Relaxed structures: CuInO2

In CuInO2, one In atom in 7 was replaced by Nb or Hf. All runs used one cell of 28 atoms, in which the atoms and the lattice relaxed.

Nb substituting for In in CuInO2 (R-3m), 1 in 7, spin-polarized, relaxed in r2SCAN (VASP):
{"group": "R-3", "cell": {"a": 8.805, "c": 17.376}, "sites": [["Cu", "3a", 0, 0, 0], ["Cu", "18f", 0.0406, 0.2223, 0.6662], ["In", "18f", 0.0462, 0.2367, 0.1661], ["Nb", "3b", 0, 0, 0.5], ["O", "6c", 0, 0, 0.1051], ["O", "18f", 0.0439, 0.2235, 0.5596], ["O", "18f", 0.0454, 0.2375, 0.7724]]}

Nb substituting for In in CuInO2 (R-3m), 1 in 7, spin-polarized, relaxed in PBEsol (VASP):
{"group": "R-3", "cell": {"a": 8.81, "c": 17.33}, "sites": [["Cu", "3a", 0, 0, 0], ["Cu", "18f", 0.0367, 0.2146, 0.6667], ["In", "18f", 0.0462, 0.2368, 0.1656], ["Nb", "3b", 0, 0, 0.5], ["O", "6c", 0, 0, 0.1044], ["O", "18f", 0.0421, 0.2166, 0.5605], ["O", "18f", 0.0441, 0.2367, 0.7722]]}

Nb substituting for In in CuInO2 (R-3m), 1 in 7, spin-polarized, relaxed in AM05 (SIESTA) (doubtful):
{"group": "R-3", "cell": {"a": 8.869, "c": 17.432}, "sites": [["Cu", "3b", 0, 0, 0.5], ["Cu", "18f", 0.034, 0.8289, 0.167], ["In", "18f", 0.0461, 0.8092, 0.6652], ["Nb", "3a", 0, 0, 0], ["O", "6c", 0, 0, 0.3959], ["O", "18f", 0.0415, 0.8272, 0.0604], ["O", "18f", 0.0438, 0.8082, 0.2724]]}

Hf substituting for In in CuInO2 (R-3m), 1 in 7, relaxed in r2SCAN (VASP):
{"group": "R-3", "cell": {"a": 8.796, "c": 17.433}, "sites": [["Cu", "3a", 0, 0, 0], ["Cu", "18f", 0.0413, 0.2249, 0.6668], ["Hf", "3b", 0, 0, 0.5], ["In", "18f", 0.0465, 0.2369, 0.166], ["O", "6c", 0, 0, 0.1049], ["O", "18f", 0.0441, 0.2248, 0.5606], ["O", "18f", 0.0453, 0.2375, 0.7726]]}

Hf substituting for In in CuInO2 (R-3m), 1 in 7, relaxed in PBEsol (VASP):
{"group": "R-3", "cell": {"a": 8.79, "c": 17.354}, "sites": [["Cu", "3b", 0, 0, 0.5], ["Cu", "18f", 0.0399, 0.8182, 0.1668], ["Hf", "3a", 0, 0, 0], ["In", "18f", 0.0464, 0.8094, 0.6657], ["O", "6c", 0, 0, 0.3955], ["O", "18f", 0.0438, 0.8192, 0.0609], ["O", "18f", 0.045, 0.8081, 0.2724]]}

Hf substituting for In in CuInO2 (R-3m), 1 in 7, relaxed in AM05 (SIESTA):
{"group": "R-3", "cell": {"a": 8.852, "c": 17.431}, "sites": [["Cu", "3b", 0, 0, 0.5], ["Cu", "18f", 0.0392, 0.8195, 0.1668], ["Hf", "3a", 0, 0, 0], ["In", "18f", 0.0466, 0.8095, 0.6657], ["O", "6c", 0, 0, 0.3954], ["O", "18f", 0.0436, 0.8198, 0.0606], ["O", "18f", 0.0451, 0.8083, 0.2725]]}
